Relaxed structures: Ge3SiC

In Ge3SiC, one C atom in 6 (next to 3 Ge and 1 Si) was replaced by B, N or P. All runs used one cell of 30 atoms, in which the atoms and the lattice relaxed.

Ge3SiC (Cm), relaxed in HSE12:
{"group": "Cm", "cell": {"a": 11.993, "b": 3.653, "c": 8.987, "beta": 118.96}, "sites": [["C", "2a", 0.0896, 0.5, 0.1445], ["C", "2a", 0.3057, 0.5, 0.9637], ["Ge", "2a", 0.1981, 0, 0.5439], ["Ge", "2a", 0.2257, 0, 0.8355], ["Ge", "2a", 0.2678, 0.5, 0.1631], ["Ge", "2a", 0.3928, 0, 0.3269], ["Ge", "2a", 0.4146, 0, 0.6052], ["Ge", "2a", 0.4931, 0.5, 0.0278], ["Si", "2a", 0.0123, 0, 0.7771], ["Si", "2a", 0.1001, 0.5, 0.3623]]}

B substituting for C (next to 3 Ge and 1 Si) in Ge3SiC (Cm), 1 in 6, relaxed in r2SCAN:
30
Lattice="-6.0565 -5.4322 -0.0126 -6.0565 5.4322 -0.0126 4.3882 0 -7.9623" pbc="T T T"
Ge -1.892 -1.794 -7.76
Ge -1.85 1.811 -7.775
Ge 4.164 -0.017 -7.748
B -1.201 -3.621 -6.831
C -1.207 0.024 -6.822
C -1.207 3.598 -6.822
Ge -5.197 -1.811 -6.694
Ge 0.86 0 -6.681
Ge -5.161 1.811 -6.744
Ge -4.356 0.017 -5.361
Ge -4.356 3.605 -5.361
Ge -4.388 -3.621 -5.31
Si -2.031 -0.011 -5.104
Si -2.031 3.633 -5.104
Si -2.057 -3.621 -5.029
Ge -1.645 -1.801 -3.593
Ge -7.702 -0.01 -3.606
Ge -1.676 1.811 -3.626
Ge -5.411 -3.622 -3.152
Ge -5.355 0.005 -3.191
Ge -5.355 3.617 -3.191
Si -4.957 -1.796 -1.788
Si -11.013 -0.015 -1.801
Si -4.92 1.811 -1.797
Ge -2.631 -1.808 -1.323
Ge -8.688 -0.003 -1.336
Ge -2.613 1.811 -1.315
C -8.275 -1.786 -0.308
C -2.219 -0.025 -0.295
C -8.212 1.811 -0.317

B substituting for C (next to 3 Ge and 1 Si) in Ge3SiC (Cm), 1 in 6, relaxed in PBEsol:
30
Lattice="-6.043 -5.4081 -0.0112 -6.043 5.4081 -0.0112 4.3803 0 -7.965" pbc="T T T"
Ge -1.848 1.803 -7.77
Ge -1.895 -1.781 -7.748
Ge 4.148 -0.022 -7.737
B -1.199 -3.605 -6.845
C -1.204 0.025 -6.834
Ge -5.157 1.803 -6.764
C -1.204 3.581 -6.834
Ge -5.192 -1.804 -6.707
Ge 0.851 0.001 -6.696
Ge -4.341 0.019 -5.368
Ge -4.341 3.586 -5.368
Ge -4.371 -3.605 -5.313
Si -2.015 -0.012 -5.113
Si -2.015 3.618 -5.113
Si -2.037 -3.605 -5.039
Ge -1.647 -1.792 -3.587
Ge -7.69 -0.01 -3.599
Ge -1.687 1.803 -3.621
Ge -5.4 -3.605 -3.154
Ge -5.333 0.003 -3.193
Ge -5.333 3.602 -3.193
Si -4.949 -1.789 -1.773
Si -10.992 -0.013 -1.784
Si -4.906 1.803 -1.787
Ge -2.622 -1.802 -1.311
Ge -8.665 -0.001 -1.322
Ge -2.6 1.803 -1.298
C -8.255 -1.776 -0.304
C -2.212 -0.026 -0.293
C -8.19 1.803 -0.318

B substituting for C (next to 3 Ge and 1 Si) in Ge3SiC (Cm), 1 in 6, relaxed in HSE06:
30
Lattice="-6.0519 -5.4152 -0.0145 -6.0519 5.4152 -0.0145 4.3825 0 -7.9699" pbc="T T T"
Ge -1.9 -1.784 -7.763
Ge -1.854 1.805 -7.779
Ge 4.152 -0.021 -7.749
B -1.206 -3.61 -6.845
C -1.21 0.025 -6.836
Ge -5.163 1.805 -6.769
C -1.21 3.585 -6.836
Ge -5.203 -1.806 -6.716
Ge 0.849 0.001 -6.702
Ge -4.351 0.017 -5.367
Ge -4.351 3.593 -5.367
Ge -4.382 -3.61 -5.316
Si -2.025 -0.012 -5.117
Si -2.025 3.622 -5.117
Si -2.05 -3.61 -5.04
Ge -1.645 -1.796 -3.595
Ge -7.697 -0.009 -3.609
Ge -1.679 1.805 -3.629
Ge -5.406 -3.61 -3.156
Ge -5.346 0.004 -3.194
Ge -5.346 3.606 -3.194
Si -4.955 -1.791 -1.782
Si -11.007 -0.014 -1.797
Si -4.915 1.805 -1.792
Ge -2.628 -1.803 -1.319
Ge -8.68 -0.002 -1.334
Ge -2.609 1.805 -1.31
C -8.271 -1.78 -0.312
C -2.219 -0.025 -0.297
C -8.204 1.805 -0.324

B substituting for C (next to 3 Ge and 1 Si) in Ge3SiC (Cm), 1 in 6, relaxed in HSE12:
30
Lattice="-6.0408 -5.4033 -0.0151 -6.0408 5.4033 -0.0151 4.3736 0 -7.9541" pbc="T T T"
Ge -1.851 1.801 -7.764
Ge -1.898 -1.779 -7.75
Ge 4.143 -0.022 -7.735
B -1.204 -3.602 -6.831
C -1.208 0.025 -6.823
Ge -5.153 1.801 -6.756
C -1.208 3.577 -6.823
Ge -5.194 -1.802 -6.705
Ge 0.846 0 -6.689
Ge -4.344 0.016 -5.356
Ge -4.344 3.586 -5.356
Ge -4.376 -3.602 -5.305
Si -2.023 -0.012 -5.105
Si -2.023 3.615 -5.105
Si -2.048 -3.602 -5.029
Ge -1.641 -1.792 -3.587
Ge -7.682 -0.009 -3.602
Ge -1.675 1.801 -3.621
Ge -5.397 -3.602 -3.151
Ge -5.337 0.005 -3.188
Ge -5.337 3.598 -3.188
Si -4.945 -1.787 -1.78
Si -10.986 -0.014 -1.795
Si -4.906 1.801 -1.789
Ge -2.623 -1.799 -1.318
Ge -8.663 -0.002 -1.333
Ge -2.604 1.801 -1.308
C -8.256 -1.776 -0.313
C -2.215 -0.025 -0.298
C -8.188 1.801 -0.325

N substituting for C (next to 3 Ge and 1 Si) in Ge3SiC (Cm), 1 in 6, relaxed in r2SCAN:
30
Lattice="-5.9891 -5.5953 0.0074 -5.9891 5.5953 0.0074 4.3655 0 -7.8183" pbc="T T T"
Ge -1.836 -1.734 -7.576
Ge -1.827 1.865 -7.586
Ge -1.836 5.464 -7.576
N -1.148 -3.73 -6.662
C -1.194 0.051 -6.679
C -1.194 3.679 -6.679
Ge -5.121 -1.877 -6.528
Ge 0.868 0.011 -6.535
Ge -5.089 1.865 -6.504
Ge -4.322 -3.73 -5.263
Ge -4.354 -0.019 -5.252
Ge -4.354 3.749 -5.252
Si -1.974 -3.73 -5.052
Si -2.015 0.007 -4.969
Si -2.015 3.723 -4.969
Ge -1.624 -1.885 -3.607
Ge -7.613 0.02 -3.599
Ge -1.631 1.865 -3.567
Ge -5.284 -3.73 -3.058
Ge -5.291 0 -3.052
Ge -5.291 3.73 -3.052
Si -4.874 -1.866 -1.725
Si -10.863 0.001 -1.718
Si -4.861 1.865 -1.732
Ge -2.557 -1.877 -1.302
Ge -8.547 0.012 -1.294
Ge -2.544 1.865 -1.274
C -8.165 -1.86 -0.279
C -2.176 -0.005 -0.287
C -8.174 1.865 -0.286

N substituting for C (next to 3 Ge and 1 Si) in Ge3SiC (Cm), 1 in 6, relaxed in PBEsol:
30
Lattice="-5.971 -5.584 0.0135 -5.971 5.584 0.0135 4.3604 0 -7.8088" pbc="T T T"
Ge -1.818 1.861 -7.563
Ge -1.826 -1.739 -7.544
Ge -1.826 5.462 -7.544
N -1.151 -3.723 -6.674
C -1.186 0.053 -6.677
C -1.186 3.669 -6.677
Ge -5.111 -1.873 -6.528
Ge 0.86 0.012 -6.542
Ge -5.076 1.861 -6.504
Ge -4.306 -3.723 -5.258
Ge -4.337 -0.02 -5.244
Ge -4.337 3.742 -5.244
Si -1.96 -3.723 -5.051
Si -1.995 0.01 -4.965
Si -1.995 3.713 -4.965
Ge -1.627 -1.881 -3.597
Ge -7.598 0.02 -3.583
Ge -1.626 1.861 -3.552
Ge -5.25 -3.723 -3.043
Ge -5.267 -0.003 -3.039
Ge -5.267 3.726 -3.039
Si -4.854 -1.862 -1.7
Si -10.825 0.001 -1.686
Si -4.843 1.861 -1.717
Ge -2.534 -1.869 -1.28
Ge -8.505 0.008 -1.266
Ge -2.526 1.861 -1.252
C -8.138 -1.861 -0.27
C -2.167 0 -0.284
C -8.147 1.861 -0.28

N substituting for C (next to 3 Ge and 1 Si) in Ge3SiC (Cm), 1 in 6, relaxed in HSE06:
30
Lattice="-5.9813 -5.58 0.0073 -5.9813 5.58 0.0073 4.3598 0 -7.8181" pbc="T T T"
Ge -1.835 -1.732 -7.564
Ge -1.83 1.86 -7.578
Ge -1.835 5.452 -7.564
N -1.153 -3.72 -6.676
C -1.193 0.051 -6.683
C -1.193 3.669 -6.683
Ge -5.121 -1.872 -6.537
Ge 0.861 0.012 -6.544
Ge -5.093 1.86 -6.515
Ge -4.317 -3.72 -5.266
Ge -4.351 -0.018 -5.256
Ge -4.351 3.738 -5.256
Si -1.97 -3.72 -5.062
Si -2.01 0.008 -4.974
Si -2.01 3.712 -4.974
Ge -1.622 -1.88 -3.607
Ge -7.603 0.02 -3.6
Ge -1.627 1.86 -3.565
Ge -5.269 -3.72 -3.056
Ge -5.279 -0.001 -3.051
Ge -5.279 3.721 -3.051
Si -4.866 -1.861 -1.714
Si -10.848 0.001 -1.707
Si -4.856 1.86 -1.724
Ge -2.549 -1.87 -1.294
Ge -8.53 0.01 -1.287
Ge -2.538 1.86 -1.267
C -8.152 -1.857 -0.279
C -2.171 -0.003 -0.286
C -8.164 1.86 -0.287

N substituting for C (next to 3 Ge and 1 Si) in Ge3SiC (Cm), 1 in 6, relaxed in HSE12:
30
Lattice="-5.9696 -5.5654 0.0071 -5.9696 5.5654 0.0071 4.351 0 -7.8026" pbc="T T T"
Ge -1.826 1.855 -7.563
Ge -1.831 -1.728 -7.549
Ge -1.831 5.438 -7.549
N -1.15 -3.71 -6.663
C -1.19 0.052 -6.67
C -1.19 3.659 -6.67
Ge -5.11 -1.868 -6.523
Ge 0.859 0.013 -6.531
Ge -5.085 1.855 -6.503
Ge -4.309 -3.71 -5.254
Ge -4.343 -0.017 -5.247
Ge -4.343 3.727 -5.247
Si -1.967 -3.71 -5.052
Si -2.008 0.008 -4.964
Si -2.008 3.703 -4.964
Ge -1.616 -1.876 -3.599
Ge -7.586 0.02 -3.592
Ge -1.622 1.855 -3.557
Ge -5.26 -3.71 -3.05
Ge -5.268 0 -3.047
Ge -5.268 3.711 -3.047
Si -4.858 -1.855 -1.711
Si -10.827 0 -1.704
Si -4.847 1.855 -1.72
Ge -2.545 -1.864 -1.294
Ge -8.515 0.009 -1.287
Ge -2.534 1.855 -1.266
C -8.136 -1.852 -0.278
C -2.166 -0.004 -0.286
C -8.149 1.855 -0.288

P substituting for C (next to 3 Ge and 1 Si) in Ge3SiC (Cm), 1 in 6, relaxed in r2SCAN:
30
Lattice="-6.0514 -5.6606 0.0178 -6.0514 5.6606 0.0178 4.4245 0 -7.8994" pbc="T T T"
Ge -1.903 -1.599 -7.758
Ge -1.903 5.372 -7.758
Ge -1.779 1.887 -7.689
P -1.208 -3.774 -6.815
C -1.184 0.075 -6.742
C -1.184 3.699 -6.742
Ge -5.152 -1.877 -6.585
Ge 0.899 -0.01 -6.602
Ge -4.886 1.887 -6.574
Ge -4.438 -3.774 -5.29
Ge -4.353 -0.037 -5.284
Ge -4.353 3.811 -5.284
Si -2.009 0.002 -5.015
Si -2.009 3.772 -5.015
Si -2.141 -3.774 -4.768
Ge -1.703 1.887 -3.603
Ge -1.613 -1.838 -3.548
Ge -7.665 -0.048 -3.53
Ge -5.428 -3.774 -3.078
Ge -5.307 0.034 -3.086
Ge -5.307 3.739 -3.086
Si -4.935 -1.873 -1.791
Si -10.986 -0.014 -1.773
Si -4.839 1.887 -1.739
Ge -2.614 -1.915 -1.285
Ge -8.665 0.028 -1.267
Ge -2.52 1.887 -1.242
C -8.297 -1.775 -0.286
C -2.246 -0.112 -0.303
C -8.179 1.887 -0.324

P substituting for C (next to 3 Ge and 1 Si) in Ge3SiC (Cm), 1 in 6, relaxed in PBEsol:
30
Lattice="-6.0317 -5.6559 0.0233 -6.0317 5.6559 0.0233 4.4173 0 -7.8819" pbc="T T T"
Ge -1.897 -1.581 -7.722
Ge -1.77 1.885 -7.659
Ge -1.897 5.352 -7.722
P -1.21 -3.771 -6.824
C -1.176 0.089 -6.73
C -1.176 3.682 -6.73
Ge -5.141 -1.881 -6.577
Ge 0.891 -0.004 -6.601
Ge -4.874 1.885 -6.566
Ge -4.413 -3.771 -5.278
Ge -4.337 -0.043 -5.277
Ge -4.337 3.814 -5.277
Si -1.993 0.004 -5.006
Si -1.993 3.767 -5.006
Si -2.113 -3.771 -4.762
Ge -1.724 1.885 -3.583
Ge -1.602 -1.833 -3.535
Ge -7.633 -0.052 -3.511
Ge -5.417 -3.771 -3.067
Ge -5.269 0.035 -3.066
Ge -5.269 3.736 -3.066
Si -4.921 -1.878 -1.768
Si -10.953 -0.008 -1.745
Si -4.808 1.885 -1.712
Ge -2.599 -1.921 -1.271
Ge -8.631 0.036 -1.248
Ge -2.489 1.885 -1.205
C -8.272 -1.772 -0.279
C -2.24 -0.113 -0.302
C -8.147 1.885 -0.321

P substituting for C (next to 3 Ge and 1 Si) in Ge3SiC (Cm), 1 in 6, relaxed in HSE06:
30
Lattice="-6.0437 -5.6517 0.0192 -6.0437 5.6517 0.0192 4.4206 0 -7.8983" pbc="T T T"
Ge -1.905 -1.589 -7.75
Ge -1.905 5.357 -7.75
Ge -1.78 1.884 -7.681
P -1.21 -3.768 -6.822
C -1.183 0.078 -6.745
C -1.183 3.69 -6.745
Ge -5.151 -1.876 -6.591
Ge 0.893 -0.008 -6.61
Ge -4.882 1.884 -6.581
Ge -4.431 -3.768 -5.29
Ge -4.347 -0.039 -5.287
Ge -4.347 3.807 -5.287
Si -2.003 0.002 -5.019
Si -2.003 3.766 -5.019
Si -2.132 -3.768 -4.772
Ge -1.707 1.884 -3.598
Ge -1.607 -1.835 -3.545
Ge -7.65 -0.049 -3.526
Ge -5.42 -3.768 -3.075
Ge -5.29 0.035 -3.082
Ge -5.29 3.733 -3.082
Si -4.929 -1.871 -1.781
Si -10.972 -0.013 -1.761
Si -4.828 1.884 -1.727
Ge -2.607 -1.913 -1.278
Ge -8.65 0.03 -1.259
Ge -2.509 1.884 -1.228
C -8.288 -1.777 -0.284
C -2.244 -0.107 -0.303
C -8.168 1.884 -0.325

P substituting for C (next to 3 Ge and 1 Si) in Ge3SiC (Cm), 1 in 6, relaxed in HSE12:
30
Lattice="-6.0316 -5.6384 0.0195 -6.0316 5.6384 0.0195 4.4123 0 -7.8823" pbc="T T T"
Ge -1.9 -1.586 -7.735
Ge -1.775 1.879 -7.666
Ge -1.9 5.345 -7.735
P -1.207 -3.759 -6.807
C -1.18 0.077 -6.731
C -1.18 3.682 -6.731
Ge -5.14 -1.871 -6.576
Ge 0.892 -0.008 -6.595
Ge -4.873 1.879 -6.568
Ge -4.423 -3.759 -5.279
Ge -4.339 -0.038 -5.277
Ge -4.339 3.797 -5.277
Si -2 0.002 -5.007
Si -2 3.757 -5.007
Si -2.129 -3.759 -4.762
Ge -1.7 1.879 -3.589
Ge -1.603 -1.831 -3.536
Ge -7.634 -0.048 -3.517
Ge -5.408 -3.759 -3.068
Ge -5.28 0.035 -3.078
Ge -5.28 3.724 -3.078
Si -4.918 -1.866 -1.777
Si -10.95 -0.014 -1.758
Si -4.819 1.879 -1.724
Ge -2.601 -1.908 -1.276
Ge -8.633 0.028 -1.256
Ge -2.504 1.879 -1.227
C -8.271 -1.775 -0.282
C -2.239 -0.105 -0.302
C -8.152 1.879 -0.324
